Relaxed structures: Ge5Si2C

In Ge5Si2C, a fraction x of the Si atoms was replaced by Sn. Every composition used one cell of 16 atoms with 4 of these sites, and the atoms and the lattice relaxed.

Ge5Si2C (Cmm2), relaxed in r2SCAN (VASP):
{"group": "Cmm2", "cell": {"a": 7.492, "b": 7.566, "c": 5.324}, "sites": [["C", "2a", 0, 0, 0.5099], ["Ge", "2b", 0, 0.5, 0.5116], ["Ge", "4c", 0.25, 0.25, 0.9905], ["Ge", "4e", 0, 0.2283, 0.2752], ["Si", "4d", 0.2205, 0, 0.7236]]}

Ge5Si2C (Cmm2), relaxed in PBEsol (GPAW):
{"group": "Cmm2", "cell": {"a": 7.504, "b": 7.572, "c": 5.33}, "sites": [["C", "2a", 0, 0, 0.5074], ["Ge", "2b", 0, 0.5, 0.5146], ["Ge", "4c", 0.25, 0.25, 0.9902], ["Ge", "4e", 0, 0.228, 0.2768], ["Si", "4d", 0.218, 0, 0.722]]}

Ge10SnSi3C2 (Cm), relaxed in PBEsol (GPAW):
{"group": "Cm", "cell": {"a": 13.169, "b": 7.66, "c": 7.639, "beta": 124.93}, "sites": [["C", "2a", 0.2485, 0.5, 0.7367], ["C", "2a", 0.2528, 0, 0.2549], ["Ge", "2a", 0.2524, 0.5, 0.2669], ["Ge", "2a", 0.2549, 0, 0.7546], ["Ge", "4b", 0.0034, 0.2701, 0.2541], ["Ge", "4b", 0.1374, 0.2292, 0.1341], ["Ge", "4b", 0.1382, 0.2751, 0.6369], ["Ge", "4b", 0.4942, 0.2496, 0.7427], ["Si", "2a", 0.3571, 0, 0.139], ["Si", "2a", 0.3594, 0.5, 0.6416], ["Si", "2a", 0.3597, 0, 0.578], ["Sn", "2a", 0.3688, 0.5, 0.0927]]}

Ge5SnSiC (Cm), relaxed in r2SCAN (VASP):
{"group": "Cm", "cell": {"a": 7.758, "b": 7.76, "c": 5.469, "beta": 90.87}, "sites": [["C", "2a", 0.4862, 0.5, 0.5046], ["Ge", "2a", 0.014, 0.5, 0.5], ["Ge", "4b", 0.251, 0.2657, 0.9955], ["Ge", "4b", 0.4971, 0.2723, 0.7263], ["Si", "2a", 0.2791, 0.5, 0.2829], ["Sn", "2a", 0.2244, 0, 0.2689]]}

Ge5SnSiC (Cm), relaxed in PBEsol (GPAW):
{"group": "Cm", "cell": {"a": 7.755, "b": 7.747, "c": 5.469, "beta": 90.9}, "sites": [["C", "2a", 0.4882, 0.5, 0.5066], ["Ge", "2a", 0.0137, 0.5, 0.4978], ["Ge", "4b", 0.2503, 0.2673, 0.9958], ["Ge", "4b", 0.4965, 0.2731, 0.7249], ["Si", "2a", 0.2819, 0.5, 0.2863], ["Sn", "2a", 0.2228, 0, 0.2679]]}

Ge10Sn3SiC2 (Cm), relaxed in PBEsol (GPAW):
{"group": "Cm", "cell": {"a": 13.613, "b": 7.807, "c": 7.879, "beta": 124.99}, "sites": [["C", "2a", 0.2412, 0, 0.2402], ["C", "2a", 0.249, 0.5, 0.7366], ["Ge", "2a", 0.2406, 0, 0.7379], ["Ge", "2a", 0.2482, 0.5, 0.2641], ["Ge", "4b", 0.0012, 0.2343, 0.7525], ["Ge", "4b", 0.0122, 0.2497, 0.262], ["Ge", "4b", 0.1368, 0.2755, 0.6366], ["Ge", "4b", 0.1373, 0.223, 0.1349], ["Si", "2a", 0.3572, 0.5, 0.6393], ["Sn", "2a", 0.3622, 0, 0.1322], ["Sn", "2a", 0.3628, 0.5, 0.0902], ["Sn", "2a", 0.3635, 0, 0.5874]]}

Ge5Sn2C (Cmm2), relaxed in PBEsol (GPAW):
{"group": "Cmm2", "cell": {"a": 7.881, "b": 7.993, "c": 5.661}, "sites": [["C", "2a", 0, 0, 0.4839], ["Ge", "2b", 0, 0.5, 0.4793], ["Ge", "4c", 0.25, 0.25, 0.0218], ["Ge", "4d", 0.2221, 0, 0.2733], ["Sn", "4e", 0, 0.2278, 0.7233]]}
